Relaxed structures: LaScRhSi2

In LaScRhSi2, one Si atom in 10 was replaced by Al or Sn. All runs used one cell of 25 atoms, in which the atoms and the lattice relaxed.

LaScRhSi2 (I-4m2), relaxed in optPBE-vdW (VASP):
{"group": "I-4m2", "cell": {"a": 4.212, "c": 11.187}, "sites": [["La", "2a", 0, 0, 0], ["Rh", "2c", 0, 0.5, 0.25], ["Sc", "2d", 0, 0.5, 0.75], ["Si", "4e", 0, 0, 0.391]]}

LaScRhSi2 (I-4m2), relaxed in HSE06 (our DFT code):
{"group": "I-4m2", "cell": {"a": 4.174, "c": 11.13}, "sites": [["La", "2a", 0, 0, 0], ["Rh", "2c", 0, 0.5, 0.25], ["Sc", "2d", 0, 0.5, 0.75], ["Si", "4e", 0, 0, 0.391]]}

Al substituting for Si in LaScRhSi2 (I-4m2), 1 in 10, relaxed in r2SCAN (our DFT code):
25
Lattice="-2.1315 6.1898 5.6154 -6.3968 -2.064 5.6154 6.3968 2.064 5.6154" pbc="T T T"
Sc -2.096 0.062 2.83
Rh 0 2.063 2.808
La -6.381 -2.044 5.635
La -2.101 2.049 5.66
La 2.101 2.077 5.66
Si -4.249 -0.001 6.771
Si -0.015 4.132 6.84
Si 4.249 4.128 6.771
Si -4.264 4.126 6.904
Rh -2.128 -0.004 8.381
Sc -4.301 2.001 8.446
Sc 0 2.063 8.445
Rh -2.135 4.114 8.446
Rh 2.129 4.131 8.381
Sc -0.048 6.223 8.414
Si -2.144 2.03 9.958
Si -6.408 2.087 10.021
Si 2.145 2.097 9.958
Si -2.12 6.165 10.021
Al 2.133 6.19 10.017
La -4.264 4.126 11.222
La -0.015 4.107 11.25
Si -2.116 6.184 12.456
Sc -2.083 4.093 14.029
Rh 0.004 6.202 14.061

Al substituting for Si in LaScRhSi2 (I-4m2), 1 in 10, relaxed in PBEsol (our DFT code):
25
Lattice="-2.109 6.1123 5.5719 -6.3302 -2.0386 5.5719 6.3302 2.0386 5.5719" pbc="T T T"
Sc -2.078 0.057 2.815
Rh 0 2.038 2.778
La -6.315 -2.017 5.596
La -2.079 2.019 5.616
La 2.08 2.056 5.616
Si -4.208 -0.001 6.722
Si 4.209 4.076 6.722
Si -0.017 4.079 6.779
Si -4.219 4.074 6.852
Rh -2.107 0.002 8.305
Rh 2.108 4.073 8.305
Sc -4.251 1.979 8.387
Sc 0 2.038 8.382
Rh -2.11 4.062 8.374
Sc -0.033 6.139 8.35
Si -2.119 2.006 9.891
Si -6.346 2.058 9.94
Si 2.12 2.069 9.891
Si -2.092 6.091 9.94
Al 2.111 6.113 9.953
La -4.219 4.074 11.134
La -0.015 4.054 11.168
Si -2.092 6.109 12.351
Sc -2.075 4.048 13.922
Rh 0.001 6.125 13.946

Al substituting for Si in LaScRhSi2 (I-4m2), 1 in 10, relaxed in optPBE-vdW (VASP):
25
Lattice="-2.1386 6.2091 5.6534 -6.4187 -2.0706 5.6534 6.4187 2.0706 5.6534" pbc="T T T"
Rh 0 2.07 2.824
Sc -2.11 0.044 2.85
La -6.4 -2.051 5.675
La -2.109 2.055 5.695
La 2.11 2.084 5.695
Si -4.266 0.002 6.825
Si 4.266 4.138 6.825
Si -4.278 4.139 6.923
Si -0.013 4.141 6.877
Rh -2.135 -0.006 8.437
Rh 2.136 4.146 8.437
Sc -4.308 2.025 8.504
Sc 0 2.07 8.505
Rh -2.143 4.125 8.499
Sc -0.051 6.233 8.47
Si -2.15 2.033 10.042
Si 2.15 2.107 10.042
Si -6.426 2.089 10.093
Si -2.131 6.189 10.093
Al 2.14 6.21 10.078
La -4.278 4.139 11.305
La -0.018 4.12 11.329
Si -2.125 6.207 12.531
Sc -2.088 4.115 14.123
Rh 0.005 6.224 14.153

Al substituting for Si in LaScRhSi2 (I-4m2), 1 in 10, relaxed in r2SCAN+SOC (our DFT code):
25
Lattice="-2.1327 6.1843 5.6157 -6.4009 -2.0624 5.6157 6.4009 2.0624 5.6157" pbc="T T T"
Sc -2.097 0.064 2.832
Rh 0 2.062 2.808
La -6.386 -2.043 5.635
La -2.102 2.047 5.662
La 2.102 2.076 5.662
Si -4.251 -0.002 6.769
Si -0.016 4.129 6.84
Si 4.252 4.125 6.769
Si -4.266 4.122 6.907
Rh -2.129 -0.006 8.381
Sc -4.303 1.996 8.447
Sc 0 2.062 8.447
Rh -2.136 4.111 8.446
Rh 2.13 4.129 8.381
Sc -0.046 6.219 8.415
Si -2.145 2.028 9.957
Si -6.413 2.086 10.02
Si 2.146 2.095 9.957
Si -2.12 6.159 10.02
Al 2.134 6.185 10.02
La -4.266 4.122 11.222
La -0.015 4.103 11.251
Si -2.116 6.178 12.456
Sc -2.086 4.089 14.031
Rh 0.004 6.196 14.061

Al substituting for Si in LaScRhSi2 (I-4m2), 1 in 10, relaxed in HSE06 (our DFT code):
25
Lattice="-2.1255 6.1346 5.6292 -6.3791 -2.0457 5.6292 6.3791 2.0457 5.6292" pbc="T T T"
Sc -2.087 0.077 2.84
Rh 0 2.045 2.818
La -6.364 -2.022 5.649
La -2.093 2.027 5.684
La 2.093 2.063 5.684
Si -4.236 -0.005 6.77
Si -0.02 4.098 6.848
Si 4.236 4.095 6.77
Si -4.252 4.089 6.925
Rh -2.119 -0.021 8.403
Rh 2.12 4.111 8.403
Sc -0.042 6.173 8.435
Sc -4.291 1.967 8.469
Sc 0 2.045 8.467
Rh -2.13 4.084 8.468
Si -2.139 2.008 9.98
Si 2.14 2.082 9.98
Si -6.396 2.07 10.051
Si -2.108 6.108 10.051
Al 2.127 6.135 10.06
La -4.252 4.089 11.242
La -0.015 4.066 11.278
Si -2.105 6.127 12.477
Sc -2.083 4.051 14.064
Rh 0.005 6.141 14.097

Sn substituting for Si in LaScRhSi2 (I-4m2), 1 in 10, relaxed in r2SCAN (our DFT code):
25
Lattice="-2.1058 6.3646 5.6137 -6.3197 -2.1223 5.6137 6.3197 2.1223 5.6137" pbc="T T T"
Sc -2.011 0.12 2.81
Rh 0 2.122 2.801
La -2.054 2.115 5.66
La 2.055 2.129 5.66
Si -4.143 0.01 6.733
Si 4.143 4.233 6.733
Si -0.011 4.273 6.919
Si -4.212 4.243 7.055
Rh -2.116 0.119 8.328
Rh 2.117 4.124 8.328
Sc -4.308 2.001 8.424
Sc 0 2.122 8.414
Sc -0.187 6.467 8.374
Rh -2.106 4.256 8.453
Si -2.137 2.132 9.92
Si 2.137 2.111 9.92
Sn 2.107 6.365 9.959
Si -6.311 2.185 10.11
Si -2.114 6.301 10.11
La 0.008 0.057 11.202
La -4.212 4.243 11.232
La -0.007 4.186 11.202
Si -2.095 6.335 12.532
Sc -1.918 4.141 13.988
Rh 0 6.352 14.066

Sn substituting for Si in LaScRhSi2 (I-4m2), 1 in 10, relaxed in PBEsol (our DFT code):
25
Lattice="-2.0815 6.2906 5.5693 -6.2465 -2.0976 5.5693 6.2465 2.0976 5.5693" pbc="T T T"
Sc -2.003 0.111 2.791
Rh 0 2.097 2.78
La -2.033 2.083 5.61
La 2.033 2.111 5.61
Si -4.108 0.01 6.69
Si 4.108 4.184 6.69
Si -0.014 4.217 6.844
Si -4.164 4.193 6.992
Rh -2.087 0.105 8.264
Sc 0 2.097 8.347
Rh 2.088 4.089 8.264
Sc -0.152 6.375 8.304
Sc -4.243 1.986 8.361
Rh -2.078 4.204 8.388
Si -2.107 2.105 9.856
Si 2.108 2.088 9.856
Sn 2.083 6.291 9.91
Si -6.246 2.148 10.01
Si -2.082 6.239 10.01
La 0.013 0.054 11.124
La -0.012 4.14 11.124
La -4.164 4.193 11.135
Si -2.067 6.268 12.413
Sc -1.93 4.11 13.873
Rh -0.003 6.28 13.957

Sn substituting for Si in LaScRhSi2 (I-4m2), 1 in 10, relaxed in optPBE-vdW (VASP):
25
Lattice="-2.1143 6.3785 5.6565 -6.3451 -2.127 5.6565 6.3451 2.127 5.6565" pbc="T T T"
Sc -2.033 0.112 2.836
Rh 0 2.126 2.824
La -2.064 2.115 5.7
La 2.064 2.138 5.7
Si -4.171 0.009 6.789
Si 4.171 4.243 6.789
Si -0.014 4.278 6.952
Si -4.229 4.252 7.099
Rh -2.121 0.116 8.389
Rh 2.122 4.136 8.389
Sc -0.171 6.467 8.436
Sc -4.311 2.014 8.492
Sc 0 2.126 8.48
Rh -2.112 4.263 8.518
Si -2.141 2.135 10.013
Si 2.141 2.117 10.013
Sn 2.116 6.379 10.049
Si -6.338 2.179 10.178
Si -2.121 6.325 10.178
La 0.011 0.055 11.295
La -0.011 4.198 11.295
La -4.229 4.252 11.316
Si -2.099 6.354 12.609
Sc -1.943 4.164 14.093
Rh -0.002 6.368 14.174

Sn substituting for Si in LaScRhSi2 (I-4m2), 1 in 10, relaxed in r2SCAN+SOC (our DFT code):
25
Lattice="-2.1049 6.3655 5.6145 -6.3169 -2.1226 5.6145 6.3169 2.1226 5.6145" pbc="T T T"
Sc -2.01 0.12 2.811
Rh 0 2.122 2.802
La -2.054 2.115 5.66
La 2.054 2.129 5.66
Si -4.141 0.01 6.734
Si 4.141 4.234 6.734
Si -0.011 4.273 6.92
Si -4.211 4.243 7.056
Rh -2.115 0.119 8.33
Rh 2.116 4.125 8.33
Sc -4.306 2.001 8.425
Sc 0 2.122 8.415
Sc -0.187 6.467 8.375
Rh -2.105 4.256 8.454
Si -2.135 2.133 9.922
Si 2.136 2.111 9.922
Sn 2.106 6.366 9.961
Si -6.308 2.185 10.111
Si -2.114 6.302 10.111
La 0.007 0.057 11.204
La -4.211 4.243 11.233
La -0.007 4.186 11.204
Si -2.094 6.336 12.534
Sc -1.918 4.142 13.99
Rh 0 6.353 14.069

Sn substituting for Si in LaScRhSi2 (I-4m2), 1 in 10, relaxed in HSE06 (our DFT code):
25
Lattice="-2.0942 6.3267 5.6224 -6.2862 -2.11 5.6224 6.2862 2.11 5.6224" pbc="T T T"
Sc -2.001 0.121 2.814
Rh 0 2.109 2.807
La -2.041 2.105 5.669
La 2.042 2.113 5.669
Si -4.116 0.008 6.738
Si 4.117 4.21 6.738
Si -0.008 4.245 6.923
Si -4.19 4.217 7.05
Rh -2.105 0.116 8.345
Rh 2.106 4.102 8.345
Sc -4.285 1.987 8.437
Sc 0 2.109 8.429
Sc -0.193 6.427 8.388
Rh -2.094 4.227 8.464
Si -2.125 2.118 9.943
Si 2.125 2.1 9.943
Sn 2.096 6.327 9.977
Si -6.274 2.176 10.132
Si -2.106 6.259 10.132
La 0.007 0.058 11.219
La -0.006 4.16 11.219
La -4.19 4.217 11.25
Si -2.085 6.299 12.545
Sc -1.9 4.117 14.01
Rh 0.001 6.318 14.086
